Relaxed structures from a DFT study of C on Ga's site in Ga2O3 (C2/m); tetrahedral Ga site, C relaxed off the site

They can include metastable forms, forms that only their symmetry keeps from distorting, and reference structures, such as a clean host or a free molecule. Many lattices were held, and may come from another functional.

A supercell with the defect (1 C, 35 Ga and 54 O atoms, charge +1), relaxed in r2SCAN:
90
Lattice="0 9.1397 0 7.5287 4.5699 -5.651 -10.8849 0 -5.6579" pbc="T T T"
O -3.548 9.138 -9.92
O -3.441 5.701 -9.769
O -3.442 12.575 -9.769
Ga -2.577 7.544 -9.613
Ga -2.577 10.732 -9.613
C -3.035 4.568 -9.244
O -5.93 4.57 -9.087
O 0.212 6.111 -9.094
O -5.728 7.574 -9.128
O 0.198 9.138 -9.101
O -5.725 10.705 -9.128
O 0.214 12.165 -9.094
O -2.359 4.568 -8.145
O -2.213 7.595 -7.835
O -2.213 10.681 -7.835
Ga -5.488 4.569 -7.293
Ga 0.701 6.105 -7.33
Ga -5.423 7.606 -7.308
Ga 0.682 9.139 -7.328
Ga -5.423 10.673 -7.308
Ga 0.702 12.173 -7.33
O -4.434 3.075 -7.046
O 1.675 4.569 -7.023
O -4.434 6.064 -7.049
O 1.696 7.628 -7.025
O -4.445 9.139 -7.023
O 1.696 10.649 -7.024
Ga -8.651 1.466 -6.691
Ga -8.701 4.567 -6.701
Ga 3.569 4.567 -6.71
Ga 3.609 7.623 -6.695
Ga -8.65 7.668 -6.692
Ga -2.551 9.138 -6.689
Ga 3.609 10.653 -6.695
Ga -2.576 2.987 -6.624
Ga -2.576 6.149 -6.625
O -0.683 3.075 -6.061
O -0.683 6.062 -6.061
O -6.737 1.588 -6.019
O -6.811 4.567 -6
O 5.481 4.568 -5.974
O -6.736 7.547 -6.019
O 5.54 7.57 -5.99
O -0.667 9.138 -6.011
O 5.54 10.706 -5.99
O -2.716 4.568 -5.375
O -8.75 9.136 -5.426
O -8.857 3.024 -5.305
O -8.857 6.112 -5.305
O 3.404 6.102 -5.286
O -2.723 7.627 -5.27
O 3.496 9.139 -5.293
O -2.722 10.649 -5.27
O 3.405 12.175 -5.285
Ga -6.944 3.042 -4.618
Ga -0.799 4.568 -4.641
Ga -6.945 6.094 -4.617
Ga 5.244 6.058 -4.625
Ga -0.827 7.634 -4.584
Ga -7.035 9.138 -4.606
Ga 5.423 9.139 -4.619
Ga -0.826 10.643 -4.585
Ga 5.244 12.22 -4.625
O -5.024 3.059 -4.27
O 1.091 4.567 -4.287
O -5.024 6.076 -4.271
O 1.08 7.619 -4.302
O -5.085 9.138 -4.262
O 1.081 10.656 -4.301
Ga -4.082 1.509 -3.965
Ga 2.064 3.038 -3.964
Ga -4.019 4.568 -3.98
Ga 2.064 6.097 -3.964
Ga -4.083 7.626 -3.965
Ga 2.1 9.138 -4.03
O -1.179 3.053 -3.476
O -1.18 6.085 -3.476
O -1.172 9.139 -3.411
O 2.65 9.137 -2.295
O -3.574 1.521 -2.194
O 2.556 3.032 -2.199
O -3.519 4.568 -2.206
O 2.556 6.102 -2.2
O -3.575 7.614 -2.194
Ga -0.689 3.038 -1.699
Ga -0.69 6.099 -1.699
Ga -0.676 9.138 -1.627
O 0.283 4.569 -1.402
O 0.294 1.528 -1.345
O 0.294 7.609 -1.346

A supercell with the defect (1 C, 63 Ga and 96 O atoms, charge +1), relaxed in r2SCAN:
160
Lattice="0 -12.1863 0 10.8849 0 5.6579 -2.7817 -6.0931 11.3065" pbc="T T T"
O -0.232 -7.707 1.384
O -0.232 -4.481 1.384
O -0.089 -11.056 1.548
O -0.089 -1.131 1.548
Ga 0.692 -6.094 1.641
Ga 0.792 -9.25 1.702
Ga 0.791 -2.937 1.701
C 0.32 -12.187 2.073
O 3.569 -10.644 2.215
O 3.577 -7.619 2.204
O 3.577 -4.569 2.204
O 3.569 -1.544 2.215
O 0.987 -12.187 3.175
O 1.159 -6.093 3.422
O 1.147 -9.167 3.48
O 1.147 -3.019 3.479
Ga 4.051 -10.651 3.977
Ga 4.056 -7.609 3.978
Ga 4.056 -4.577 3.978
Ga 4.051 -1.535 3.977
O 5.024 -12.187 4.286
O 5.046 -9.133 4.29
O 5.065 -6.093 4.286
O 5.046 -3.054 4.29
Ga 6.925 -12.186 4.572
Ga 6.956 -9.136 4.605
Ga 0.818 -7.594 4.6
Ga 6.981 -6.093 4.632
Ga 0.817 -4.591 4.6
Ga 6.955 -3.05 4.606
Ga 0.771 -13.776 4.698
Ga 0.771 -10.595 4.7
O 2.671 -13.676 5.255
O 8.833 -12.187 5.326
O 2.672 -10.696 5.255
O 8.878 -9.197 5.326
O 2.705 -7.621 5.283
O 8.886 -6.093 5.319
O 2.704 -4.565 5.283
O 8.878 -2.989 5.326
O 0.624 -12.186 5.933
O 6.751 -10.666 6.01
O 0.64 -9.125 6.039
O 6.831 -7.632 6.034
O 0.654 -6.093 5.99
O 6.831 -4.554 6.035
O 0.639 -3.06 6.038
O 6.751 -1.521 6.01
Ga 2.548 -12.186 6.68
Ga 8.585 -10.699 6.675
Ga 2.54 -9.121 6.712
Ga 8.738 -7.635 6.708
Ga 2.55 -6.093 6.701
Ga 8.737 -4.551 6.708
Ga 2.539 -3.064 6.712
Ga 8.585 -1.489 6.676
O -1.675 -13.715 7.013
O 4.44 -12.186 7.027
O -1.675 -10.658 7.013
O 4.449 -9.135 7.019
O -1.699 -7.615 7.025
O 4.471 -6.093 7.015
O -1.699 -4.571 7.025
O 4.448 -3.051 7.019
Ga 5.42 -13.709 7.335
Ga -0.697 -12.186 7.318
Ga 5.421 -10.662 7.335
Ga 5.46 -7.617 7.319
Ga -0.692 -6.093 7.297
Ga 5.46 -4.568 7.319
Ga -0.704 -15.248 7.36
Ga -0.704 -9.125 7.359
O 2.177 -13.705 7.839
O 2.177 -10.667 7.839
O 8.314 -12.187 7.871
O 8.446 -9.201 7.855
O 2.204 -7.609 7.858
O 8.411 -6.094 7.86
O 2.203 -4.576 7.858
O 8.446 -2.987 7.855
O -0.18 -6.093 9.039
O -0.23 -15.25 9.124
O 5.94 -13.703 9.096
O -0.212 -12.186 9.086
O 5.94 -10.668 9.096
O -0.23 -9.122 9.124
O 5.955 -7.623 9.091
O 5.955 -4.562 9.091
Ga 2.645 -13.709 9.629
Ga 2.645 -10.662 9.629
Ga 2.677 -7.619 9.639
Ga 2.677 -4.566 9.639
Ga 8.754 -12.186 9.663
Ga 8.798 -9.142 9.664
Ga 8.797 -6.093 9.659
Ga 8.798 -3.044 9.664
O 3.671 -15.217 9.9
O 9.791 -13.692 9.92
O 3.647 -12.186 9.911
O 9.791 -10.681 9.92
O 3.671 -9.154 9.9
O 9.791 -7.62 9.941
O 3.679 -6.092 9.91
O 9.791 -4.566 9.941
Ga -0.546 -16.814 10.292
Ga 5.568 -15.229 10.262
Ga -0.575 -13.717 10.263
Ga 5.55 -12.185 10.269
Ga -0.575 -10.656 10.263
Ga 5.568 -9.142 10.262
Ga -0.546 -7.559 10.292
Ga 5.577 -6.092 10.254
O 1.317 -13.703 10.947
O 1.317 -10.67 10.947
O 1.374 -16.701 10.951
O 7.455 -15.226 10.954
O 7.446 -12.186 10.964
O 7.455 -9.146 10.954
O 1.374 -7.672 10.951
O 7.455 -6.093 10.961
O -0.746 -12.187 11.647
O -0.646 -6.093 11.566
O -0.737 -15.256 11.672
O 5.4 -13.707 11.666
O 5.4 -10.665 11.666
O -0.737 -9.118 11.672
O 5.397 -7.614 11.665
O 5.397 -4.571 11.665
Ga 1.177 -15.238 12.338
Ga 1.176 -9.136 12.338
Ga 7.286 -13.714 12.362
Ga 1.155 -12.187 12.351
Ga 7.286 -10.659 12.361
Ga 7.276 -7.609 12.373
Ga 1.084 -6.094 12.359
Ga 7.276 -4.578 12.373
O 3.08 -15.221 12.7
O 3.073 -12.186 12.699
O 3.08 -9.152 12.7
O 3.033 -6.093 12.695
Ga 4.045 -16.764 12.966
Ga 4.076 -13.705 12.991
Ga 4.076 -10.668 12.991
Ga 4.044 -7.609 12.967
O 6.935 -15.234 13.523
O 6.935 -12.187 13.513
O 6.935 -9.14 13.523
O 6.938 -6.093 13.552
O 4.522 -16.755 14.754
O 4.561 -13.708 14.774
O 4.561 -10.664 14.774
O 4.522 -7.618 14.754
Ga 7.421 -15.24 15.294
Ga 7.412 -12.186 15.284
Ga 7.421 -9.133 15.294
Ga 7.432 -6.094 15.334
O 8.4 -13.71 15.578
O 8.4 -10.663 15.578
O 8.394 -16.752 15.658
O 8.394 -7.621 15.658

A supercell with the defect (1 C, 35 Ga and 54 O atoms, charge +1), relaxed in HSE06:
90
Lattice="0 9.1259 0 7.529 4.563 -5.6313 -10.8985 0 -5.6559" pbc="T T T"
O -3.552 9.126 -9.902
O -3.429 5.689 -9.743
O -3.43 12.563 -9.744
Ga -2.58 7.537 -9.591
Ga -2.58 10.715 -9.592
C -3.035 4.563 -9.218
O -5.92 4.564 -9.067
O 0.231 6.103 -9.073
O -5.72 7.561 -9.113
O 0.216 9.126 -9.079
O -5.717 10.692 -9.113
O 0.233 12.148 -9.073
O -2.367 4.563 -8.121
O -2.229 7.586 -7.819
O -2.229 10.666 -7.819
Ga -5.479 4.563 -7.277
Ga 0.7 6.096 -7.31
Ga -5.416 7.594 -7.297
Ga 0.682 9.126 -7.307
Ga -5.416 10.659 -7.297
Ga 0.7 12.156 -7.31
O -4.434 3.071 -7.029
O 1.667 4.564 -7.004
O -4.434 6.056 -7.032
O 1.687 7.617 -7.005
O -4.448 9.126 -7.012
O 1.687 10.635 -7.005
Ga -8.656 1.465 -6.688
Ga -8.71 4.563 -6.697
Ga 3.561 4.563 -6.698
Ga 3.602 7.616 -6.683
Ga -8.656 7.661 -6.688
Ga -2.553 9.126 -6.676
Ga 3.603 10.636 -6.683
Ga -2.576 2.982 -6.608
Ga -2.576 6.144 -6.608
O -0.687 3.073 -6.053
O -0.687 6.054 -6.052
O -6.738 1.597 -6.027
O -6.815 4.562 -6.005
O 5.476 4.563 -5.957
O -6.737 7.53 -6.027
O 5.535 7.561 -5.979
O -0.672 9.126 -6.002
O 5.535 10.691 -5.98
O -2.717 4.562 -5.355
O -8.732 9.125 -5.431
O -8.86 3.022 -5.291
O -8.86 6.103 -5.291
O 3.399 6.094 -5.261
O 3.495 9.126 -5.274
O 3.4 12.159 -5.26
O -2.722 7.616 -5.249
O -2.721 10.636 -5.249
Ga -6.945 3.039 -4.616
Ga -0.799 4.563 -4.625
Ga -6.945 6.087 -4.616
Ga 5.227 6.051 -4.607
Ga -0.827 7.626 -4.564
Ga -7.035 9.126 -4.599
Ga 5.43 9.126 -4.604
Ga -0.826 10.627 -4.564
Ga 5.228 12.203 -4.607
O -5.023 3.055 -4.27
O 1.09 4.563 -4.278
O -5.023 6.069 -4.272
O 1.081 7.611 -4.294
O -5.083 9.126 -4.264
O 1.081 10.641 -4.294
Ga -4.093 1.509 -3.963
Ga 2.05 3.035 -3.954
Ga -4.032 4.562 -3.98
Ga 2.05 6.091 -3.955
Ga -4.093 7.616 -3.964
Ga 2.094 9.126 -4.025
O -1.159 3.048 -3.46
O -1.159 6.078 -3.46
O -1.155 9.126 -3.392
O 2.632 9.126 -2.297
O -3.599 1.521 -2.194
O 2.536 3.03 -2.196
O -3.543 4.563 -2.21
O 2.536 6.095 -2.196
O -3.599 7.605 -2.195
Ga -0.679 3.034 -1.686
Ga -0.679 6.093 -1.686
Ga -0.666 9.126 -1.61
O 0.283 4.564 -1.389
O 0.294 1.527 -1.332
O 0.294 7.6 -1.332

A supercell with the defect (1 C, 35 Ga and 54 O atoms, charge +1), relaxed in PBEsol:
90
Lattice="0 9.148 0 7.5225 4.574 -5.6366 -10.8866 0 -5.6577" pbc="T T T"
O -3.55 9.148 -9.906
O -3.445 5.708 -9.759
O -3.445 12.588 -9.759
Ga -2.582 7.554 -9.596
Ga -2.582 10.743 -9.596
C -3.033 4.574 -9.234
O -5.94 4.576 -9.075
O 0.203 6.118 -9.078
O -5.73 7.583 -9.118
O 0.187 9.149 -9.085
O -5.726 10.717 -9.118
O 0.206 12.178 -9.078
O -2.355 4.574 -8.133
O -2.205 7.603 -7.823
O -2.206 10.692 -7.823
Ga -5.482 4.575 -7.284
Ga 0.704 6.112 -7.318
Ga -5.419 7.614 -7.3
Ga 0.684 9.148 -7.315
Ga -5.418 10.684 -7.299
Ga 0.705 12.185 -7.318
O -4.432 3.079 -7.039
O 1.673 4.575 -7.009
O -4.432 6.071 -7.043
O 1.694 7.637 -7.013
O -4.445 9.149 -7.016
O 1.694 10.66 -7.013
Ga -8.648 1.468 -6.688
Ga -8.7 4.573 -6.701
Ga 3.568 4.573 -6.7
Ga 3.609 7.632 -6.686
Ga -8.648 7.679 -6.689
Ga -2.552 9.148 -6.681
Ga 3.609 10.664 -6.686
Ga -2.573 2.992 -6.617
Ga -2.574 6.155 -6.618
O -6.733 1.591 -6.012
O -0.681 3.078 -6.049
O -6.809 4.572 -5.994
O 5.479 4.574 -5.961
O -0.681 6.069 -6.049
O -6.733 7.556 -6.012
O 5.538 7.58 -5.976
O -0.666 9.148 -6.001
O 5.538 10.716 -5.977
O -2.715 4.573 -5.368
O -8.752 9.147 -5.419
O -8.857 3.027 -5.302
O -8.857 6.121 -5.302
O 3.403 6.11 -5.274
O -2.722 7.635 -5.263
O 3.494 9.149 -5.283
O -2.722 10.661 -5.262
O 3.403 12.188 -5.274
Ga -6.942 3.046 -4.61
Ga -0.796 4.575 -4.629
Ga -6.942 6.101 -4.61
Ga 5.242 6.065 -4.609
Ga -0.825 7.642 -4.573
Ga -7.034 9.148 -4.602
Ga 5.424 9.149 -4.606
Ga -0.825 10.655 -4.573
Ga 5.243 12.234 -4.609
O -5.021 3.063 -4.267
O 1.094 4.573 -4.276
O -5.02 6.082 -4.268
O 1.083 7.628 -4.292
O -5.083 9.147 -4.257
O 1.083 10.667 -4.292
Ga -4.085 1.512 -3.96
Ga 2.062 3.042 -3.953
Ga -4.021 4.573 -3.976
Ga 2.062 6.105 -3.953
Ga -4.085 7.634 -3.961
Ga 2.098 9.148 -4.02
O -1.183 3.058 -3.468
O -1.183 6.092 -3.469
O -1.177 9.149 -3.405
O 2.661 9.147 -2.289
O -3.564 1.524 -2.193
O 2.565 3.035 -2.192
O -3.507 4.573 -2.207
O 2.565 6.111 -2.192
O -3.565 7.623 -2.194
Ga -0.681 3.042 -1.696
Ga -0.681 6.107 -1.696
Ga -0.67 9.149 -1.626
O 0.286 4.575 -1.399
O 0.297 1.53 -1.339
O 0.296 7.619 -1.341
